Relaxed structures: Nb4O5

In Nb4O5, one Nb atom in 16 was replaced by Ti or W. All runs used one cell of 36 atoms, in which the atoms and the lattice relaxed.

Nb4O5 (P42/nmc), relaxed in r2SCAN+SOC:
{"group": "P4_2/nmc", "origin": 2, "cell": {"a": 6.662, "c": 4.809}, "sites": [["Nb", "8g", 0.0456, 0.25, 0.9554], ["O", "2a", 0.25, 0.75, 0.25], ["O", "8f", 0.0361, 0.5361, 0.75]]}

Nb4O5 (P42/nmc), relaxed in HISS:
{"group": "P4_2/nmc", "origin": 2, "cell": {"a": 6.618, "c": 4.767}, "sites": [["Nb", "8g", 0.0461, 0.25, 0.9565], ["O", "2a", 0.25, 0.75, 0.25], ["O", "8f", 0.0355, 0.5355, 0.75]]}

Nb4O5 (P42/nmc), relaxed in HSE06:
{"group": "P4_2/nmc", "origin": 2, "cell": {"a": 6.634, "c": 4.773}, "sites": [["Nb", "8g", 0.0459, 0.25, 0.9554], ["O", "2a", 0.25, 0.75, 0.25], ["O", "8f", 0.0357, 0.5357, 0.75]]}

Ti substituting for Nb in Nb4O5 (P42/nmc), 1 in 16, relaxed in r2SCAN:
36
Lattice="6.6226 -0.0025 4.8184 0 6.6614 4.8149 0 -6.6663 4.8219" pbc="T T T"
Nb 0.006 1.967 3.39
Nb 3.311 -1.345 3.822
Nb 3.311 1.354 3.819
O 1.412 -1.422 4.819
O 5.211 -1.422 4.819
O 1.417 1.43 4.815
Nb 1.346 -3.321 5.825
Nb 1.351 3.334 5.814
Nb 1.974 0.001 6.214
Nb 4.648 0.001 6.214
O 1.896 -4.763 7.218
O 4.727 -4.763 7.218
O 1.931 -1.904 7.239
O 4.692 -1.904 7.239
O 1.904 1.906 7.24
O 4.719 1.906 7.24
O 1.89 4.758 7.225
O 4.733 4.758 7.225
O 0.012 -0.003 7.271
O 6.611 -0.003 7.271
Nb 6.617 -4.699 8.212
Nb 0.023 -1.962 8.214
Nb 6.6 -1.962 8.214
Ti 3.311 -1.531 8.69
Nb 3.311 1.43 8.696
O 5.206 -5.236 9.637
O 3.311 -3.31 9.581
O 1.438 -1.432 9.628
O 5.184 -1.432 9.628
O 1.411 1.404 9.629
O 5.212 1.404 9.629
O 3.311 3.311 9.587
Nb 5.272 -3.332 10.636
Nb 5.276 3.341 10.64
Nb 1.967 -0.012 11.047
Nb 4.656 -0.012 11.047

Ti substituting for Nb in Nb4O5 (P42/nmc), 1 in 16, relaxed in PBEsol:
36
Lattice="6.6004 -0.0038 4.7719 0 6.6154 4.7666 0 -6.623 4.7772" pbc="T T T"
Nb 0.004 1.954 3.354
Nb 3.3 -1.346 3.799
Nb 3.3 1.355 3.797
O 1.398 -5.22 4.776
O 1.404 -1.41 4.774
O 5.196 -1.41 4.774
O 1.408 1.412 4.772
Nb 1.359 3.312 5.738
Nb 1.357 -3.304 5.751
Nb 1.953 -0.002 6.19
Nb 4.648 -0.002 6.19
O 1.894 -4.728 7.154
O 4.707 -4.728 7.154
O 1.925 -1.905 7.165
O 4.675 -1.905 7.165
O 0.006 -0.005 7.172
O 6.594 -0.005 7.172
O 1.897 1.901 7.163
O 4.704 1.901 7.163
O 1.887 4.718 7.157
O 4.713 4.718 7.157
Nb 0.023 -1.953 8.132
Nb 6.577 -1.953 8.132
Ti 3.3 -1.45 8.588
Nb 3.3 1.36 8.59
O 5.192 -5.211 9.549
O 3.3 -3.294 9.513
O 1.423 -1.427 9.541
O 5.177 -1.427 9.541
O 5.202 1.396 9.542
O 3.3 3.289 9.514
Nb 5.241 -3.311 10.515
Nb 5.243 3.312 10.517
Nb 1.953 -0.015 10.949
Nb 4.647 -0.015 10.949
Nb 6.597 1.946 12.898

Ti substituting for Nb in Nb4O5 (P42/nmc), 1 in 16, relaxed in r2SCAN+SOC:
36
Lattice="6.621 -0.0024 4.8197 0 6.6633 4.8163 0 -6.6681 4.823" pbc="T T T"
Nb 0.006 1.968 3.39
Nb 3.31 -1.344 3.823
Nb 3.31 1.354 3.82
O 1.411 -1.423 4.82
O 5.21 -1.423 4.82
O 1.416 1.431 4.817
Nb 1.344 -3.321 5.828
Nb 1.349 3.335 5.818
Nb 1.975 0.001 6.212
Nb 4.646 0.001 6.212
O 1.895 -4.765 7.22
O 4.726 -4.765 7.22
O 1.93 -1.903 7.241
O 4.69 -1.903 7.241
O 1.904 1.906 7.242
O 4.717 1.906 7.242
O 1.889 4.76 7.227
O 4.732 4.76 7.227
O 0.013 -0.003 7.277
O 6.608 -0.003 7.277
Nb 6.615 -4.7 8.213
Nb 0.023 -1.962 8.216
Nb 6.598 -1.962 8.216
Ti 3.31 -1.539 8.695
Nb 3.31 1.439 8.703
O 5.205 -5.237 9.64
O 3.31 -3.312 9.581
O 1.439 -1.432 9.63
O 5.182 -1.432 9.63
O 1.411 1.404 9.631
O 5.21 1.404 9.631
O 3.31 3.312 9.587
Nb 5.272 -3.333 10.641
Nb 5.277 3.342 10.645
Nb 1.967 -0.012 11.05
Nb 4.654 -0.012 11.05

Ti substituting for Nb in Nb4O5 (P42/nmc), 1 in 16, relaxed in HSE06:
36
Lattice="6.5626 -0.0006 4.8089 0 6.6635 4.808 0 -6.6647 4.8099" pbc="T T T"
Nb 0.01 1.971 3.375
Nb 3.281 -1.326 3.808
Nb 3.281 1.343 3.808
O 1.399 -1.428 4.809
O 1.403 1.441 4.811
Nb 1.307 -3.314 5.833
Nb 1.317 3.335 5.819
Nb 1.977 -0.001 6.161
Nb 4.586 -0.001 6.161
O 1.877 -4.768 7.195
O 4.685 -4.768 7.195
O 1.918 -1.884 7.226
O 4.644 -1.884 7.226
O 1.9 1.888 7.233
O 4.663 1.888 7.233
O 1.876 4.77 7.205
O 4.687 4.77 7.205
O 0.012 0.001 7.302
O 6.55 0.001 7.302
Nb 0.021 -1.961 8.19
Nb 6.542 -1.961 8.19
Ti 3.281 -1.613 8.71
Nb 3.281 1.539 8.728
O 3.281 -3.316 9.523
O 3.281 3.32 9.526
O 5.16 -5.224 9.621
O 1.446 -1.427 9.601
O 5.117 -1.427 9.601
O 1.418 1.396 9.599
O 5.145 1.396 9.599
O 5.163 5.235 9.617
Nb 5.245 -3.33 10.628
Nb 5.255 3.35 10.641
Nb 1.962 -0.009 11.027
Nb 4.601 -0.009 11.027
Nb 6.553 1.97 12.993

W substituting for Nb in Nb4O5 (P42/nmc), 1 in 16, relaxed in r2SCAN:
36
Lattice="6.6493 0.0064 4.8104 0 6.6471 4.8193 0 -6.6343 4.8014" pbc="T T T"
O 0.005 0.002 2.389
Nb 0 -4.673 3.39
Nb 0 1.968 3.399
Nb 0.001 4.674 3.403
Nb 3.325 -1.35 3.821
Nb 3.325 1.363 3.822
O 3.325 -3.317 4.847
O 1.423 -1.412 4.807
O 5.226 -1.412 4.807
O 1.427 1.421 4.815
O 5.222 1.421 4.815
Nb 1.362 -3.313 5.794
Nb 1.375 3.327 5.795
Nb 1.975 -0.002 6.226
Nb 4.674 -0.002 6.226
Nb 1.966 6.638 6.248
O 1.904 -4.735 7.208
O 4.745 -4.735 7.208
O 1.929 -1.882 7.236
O 4.721 -1.882 7.236
O 1.904 1.902 7.221
O 4.745 1.902 7.221
O 1.908 4.739 7.219
O 4.741 4.739 7.219
Nb 6.648 -1.96 8.204
W 3.325 -1.258 8.613
Nb 3.325 1.343 8.642
O 3.325 -3.286 9.618
O 1.471 -1.39 9.587
O 5.178 -1.39 9.587
O 1.423 1.425 9.624
O 5.226 1.425 9.624
Nb 5.275 -3.307 10.597
Nb 5.287 3.334 10.614
Nb 4.683 0.004 11.05
O 6.644 0.015 12.01

W substituting for Nb in Nb4O5 (P42/nmc), 1 in 16, relaxed in PBEsol:
36
Lattice="6.6114 0.0052 4.7796 0 6.6114 4.7868 0 -6.6011 4.7723" pbc="T T T"
Nb 1.955 -0.009 1.426
O 0.004 0.001 2.378
Nb 0.001 -1.955 3.364
Nb 0 1.955 3.369
Nb 3.306 -1.346 3.806
Nb 3.306 1.355 3.807
O 3.306 -3.3 4.818
O 1.413 -1.403 4.778
O 5.199 -1.403 4.778
O 1.416 1.409 4.784
O 5.196 1.409 4.784
Nb 1.367 3.308 5.75
Nb 1.356 -3.298 5.75
Nb 1.961 -0.003 6.196
Nb 4.65 -0.003 6.196
O 1.897 -4.71 7.163
O 4.715 -4.71 7.163
O 1.919 -1.878 7.19
O 4.692 -1.878 7.19
O 1.896 1.895 7.173
O 4.716 1.895 7.173
O 1.901 4.71 7.172
O 4.71 4.71 7.172
Nb 0 1.96 8.148
Nb 6.61 4.656 8.151
W 3.306 -1.262 8.563
Nb 3.306 1.339 8.59
O 1.46 -1.386 9.525
O 5.152 -1.386 9.525
O 3.306 -3.266 9.553
O 1.412 1.414 9.562
O 5.199 1.414 9.562
Nb 5.245 -3.293 10.522
Nb 5.256 3.313 10.537
Nb 4.656 0.002 10.985
O 6.608 0.012 11.937

W substituting for Nb in Nb4O5 (P42/nmc), 1 in 16, relaxed in r2SCAN+SOC:
36
Lattice="6.6502 0.0064 4.8092 0 6.6488 4.8181 0 -6.636 4.8002" pbc="T T T"
O 0.004 0.002 2.388
Nb 0 -4.674 3.389
Nb -0.001 -1.967 3.393
Nb 0 1.968 3.398
Nb 0.001 4.675 3.402
Nb 3.325 -1.35 3.82
Nb 3.325 1.363 3.821
O 3.325 -3.319 4.845
O 1.424 -1.413 4.807
O 5.226 -1.413 4.807
O 1.428 1.422 4.814
O 5.222 1.422 4.814
Nb 1.363 -3.314 5.793
Nb 1.375 3.328 5.794
Nb 1.975 -0.002 6.225
Nb 4.675 -0.002 6.225
Nb 1.966 6.64 6.247
O 1.905 -4.737 7.206
O 4.746 -4.737 7.206
O 1.929 -1.883 7.235
O 4.721 -1.883 7.235
O 1.904 1.903 7.219
O 4.746 1.903 7.219
O 1.908 4.74 7.217
O 4.742 4.74 7.217
W 3.325 -1.261 8.611
Nb 3.325 1.345 8.639
O 3.325 -3.285 9.613
O 1.471 -1.391 9.584
O 5.179 -1.391 9.584
O 1.423 1.426 9.622
O 5.227 1.426 9.622
Nb 5.276 -3.308 10.594
Nb 5.288 3.335 10.611
Nb 4.684 0.004 11.047
O 6.646 0.015 12.007

W substituting for Nb in Nb4O5 (P42/nmc), 1 in 16, relaxed in HISS:
36
Lattice="6.6351 0.0082 4.7717 0 6.5762 4.7831 0 -6.5598 4.7602" pbc="T T T"
Nb 1.951 -0.01 1.42
O 0.011 0.006 2.296
Nb 0 -1.96 3.378
Nb 0.001 1.963 3.386
Nb 0 4.608 3.39
Nb 3.318 -1.319 3.779
Nb 3.318 1.34 3.78
O 1.429 -1.396 4.764
O 5.206 -1.396 4.764
O 1.434 1.409 4.775
O 5.201 1.409 4.775
O 3.318 3.315 4.838
O 3.318 -3.286 4.859
Nb 1.363 -3.273 5.743
Nb 1.376 3.292 5.748
Nb 1.966 -0.002 6.179
Nb 4.669 -0.002 6.179
O 1.895 -4.68 7.15
O 4.74 -4.68 7.15
O 1.915 -1.858 7.18
O 4.72 -1.858 7.18
O 1.897 1.884 7.171
O 4.738 1.884 7.171
O 1.898 4.688 7.165
O 4.737 4.688 7.165
Nb 6.634 -4.597 8.146
W 3.318 -1.232 8.54
Nb 3.318 1.324 8.575
O 1.471 -1.371 9.508
O 5.164 -1.371 9.508
O 1.43 1.413 9.543
O 5.206 1.413 9.543
Nb 5.259 -3.268 10.508
Nb 5.272 3.303 10.526
Nb 4.684 0.006 10.964
O 6.624 0.023 11.839

W substituting for Nb in Nb4O5 (P42/nmc), 1 in 16, relaxed in HSE06:
36
Lattice="6.6329 0.0073 4.7762 0 6.6111 4.7864 0 -6.5966 4.7661" pbc="T T T"
Nb 1.958 -0.01 1.422
O 0.008 0.004 2.346
Nb 0 -4.641 3.369
Nb 0 -1.96 3.374
Nb 0 1.963 3.379
Nb 0 4.643 3.384
Nb 3.316 -1.335 3.79
Nb 3.316 1.352 3.792
O 3.316 -3.301 4.833
O 1.425 -1.405 4.771
O 5.208 -1.405 4.771
O 1.429 1.415 4.78
O 5.204 1.415 4.78
O 3.316 3.329 4.809
Nb 1.359 -3.293 5.749
Nb 1.371 3.309 5.752
Nb 1.969 -0.002 6.183
Nb 4.664 -0.002 6.183
O 1.896 -4.709 7.156
O 4.737 -4.709 7.156
O 1.917 -1.868 7.184
O 4.716 -1.868 7.184
O 1.896 1.892 7.172
O 4.737 1.892 7.172
O 1.899 4.715 7.17
O 4.734 4.715 7.17
W 3.316 -1.245 8.55
Nb 3.316 1.334 8.582
O 1.468 -1.38 9.518
O 5.164 -1.38 9.518
O 1.424 1.419 9.554
O 5.209 1.419 9.554
Nb 5.262 -3.287 10.518
Nb 5.274 3.318 10.535
Nb 4.675 0.005 10.975
O 6.625 0.018 11.899
